Relaxed structures: InGa2Al3N6

Shear strain was applied to InGa2Al3N6 between [010] and [100]. The strain is the decrease of the right angle between them, in hundredths of a radian. Indices refer to the conventional cell of the ordered crystal (Cm). Only the atoms relaxed in the strained cells.

InGa2Al3N6 (Cm), +2.25% shear strain between [010] and [100], relaxed in PBE (VASP):
12
Lattice="-3.222 -0.0362 0 1.678 5.9761 0 -0.0223 -1.9807 -7.4016" pbc="T T T"
Al -1.603 0.729 -6.967
In 0.017 3.537 -6.561
N -1.583 2.307 -5.966
N -1.615 -0.548 -5.538
Al -0.003 -0.492 -4.483
Al -1.591 2.145 -4.104
N 0.022 1.234 -3.616
N -1.564 3.91 -3.28
Ga 0.047 4.046 -2.116
Ga 0.007 0.918 -1.695
N -1.599 -0.136 -1.276
N 0.029 2.631 -0.658

InGa2Al3N6 (Cm), +4.5% shear strain between [010] and [100], relaxed in PBE (VASP):
12
Lattice="-3.222 -0.0725 0 1.7451 5.9943 0 -0.0446 -1.9807 -7.4016" pbc="T T T"
Al -1.596 0.711 -6.967
In 0.033 3.536 -6.561
N -1.555 2.288 -5.965
N -1.619 -0.566 -5.539
Al -0.007 -0.492 -4.483
Al -1.571 2.128 -4.104
N 0.044 1.233 -3.615
N -1.516 3.893 -3.281
Ga 0.095 4.046 -2.116
Ga 0.013 0.918 -1.695
N -1.587 -0.155 -1.274
N 0.059 2.632 -0.659

InGa2Al3N6 (Cm), +6.75% shear strain between [010] and [100], relaxed in PBE (VASP):
12
Lattice="-3.222 -0.1087 0 1.8121 6.0124 0 -0.0668 -1.9807 -7.4016" pbc="T T T"
Al -1.588 0.692 -6.968
In 0.05 3.535 -6.56
N -1.526 2.268 -5.964
N -1.623 -0.585 -5.541
Al -0.01 -0.491 -4.484
Al -1.552 2.111 -4.104
N 0.065 1.232 -3.614
N -1.469 3.876 -3.282
Ga 0.142 4.047 -2.116
Ga 0.02 0.919 -1.695
N -1.575 -0.174 -1.272
N 0.088 2.633 -0.661
